Cubic Pb3ZnSe4 from first principles

The starting structure is that of Cd3ZnS4 (P-43m), with S replaced by Se and Cd replaced by Pb.

How was it computed?
The geometry is from r2SCAN (VASP, 450 eV cutoff) under symmetry constraints. Single-point runs followed with the hybrid HSE06 (VASP). Values from PBEsol (GPAW) follow a separate relaxation.

Computing times, on virtual CPUs of a shared Intel Xeon server
Method | k-points | One run
r2SCAN (VASP) | 4×4×4 | not given
PBEsol (GPAW) | 4×4×4 | 85 s on 2 CPUs
mBJ (VASP) | 4×4×4 | not given
LMBJ (VASP) | 4×4×4 | not given
HSEsol (VASP) | 2×2×2 | not given
HSE06 (VASP) | 2×2×2 | not given
One run is the wall time to compute the 8-atom cell from scratch, at fixed geometry with those k-points, plus any analysis of its bands, orbitals and charges, which differs between methods.

A machine-learned potential finds that this structure, once disturbed, distorts and gains at least 60 meV per atom. Spin-orbit coupling is left out of the properties listed below, though the crystal holds Pb. Optical values are for the mean permittivity over polarisations, from direct transitions, broadened by 0.1 eV or more, and lack excitons, local fields and phonons. They have a k-mesh of their own (10×10×10), which can leave them a few per cent off. For HSE06 they come from its own bands, often on a coarser mesh. The onset of absorption is not the band gap. In tests on known crystals, it was typically 23% too low in PBEsol and 8% too low in r2SCAN, but 9% too high with the hybrid HSE06. In tests on transparent crystals, the index at 589 nm was typically 11% too high in PBEsol and 6% too high in r2SCAN, and 3 or 4% off with the hybrid HSE06.

Where are the atoms?
data_Pb3ZnSe4
_symmetry_space_group_name_H-M 'P-43m'
_symmetry_Int_Tables_number 215
_cell_length_a 6.539
_cell_length_b 6.539
_cell_length_c 6.539
_cell_angle_alpha 90
_cell_angle_beta 90
_cell_angle_gamma 90
loop_
_atom_site_label
_atom_site_fract_x
_atom_site_fract_y
_atom_site_fract_z
Zn1 0 0 0
Se1 0.2204 0.2204 0.2204
Pb1 0 0.5 0.5

What is known of its stability?
At 0 K, the machine-learned potential PET-OMat-S finds it unstable against strain.

What does the calculation predict?
Property | Method and value
Band gap (eV) | r2SCAN gives 0.13, HSE06 gives 0.49, PBEsol gives 0.00
Formation energy (eV/atom) | r2SCAN gives −0.478, PBEsol gives −0.308
Volume per atom (Å³) | r2SCAN gives 34.95, PBEsol gives 33.99
Onset of strong absorption (10 per μm), in eV | r2SCAN gives 1.86, HSE06 gives 2.22
Reflectance at 589 nm (%) | r2SCAN gives 31.9, HSE06 gives 29.9, PBEsol gives 33.6
Refractive index at 589 nm | r2SCAN gives 3.38, HSE06 gives 3.40, PBEsol gives 3.24

LMBJ in the program VASP disagrees on the band gap, giving 0.92 eV. mBJ in the program VASP disagrees on the band gap, giving 0.91 eV.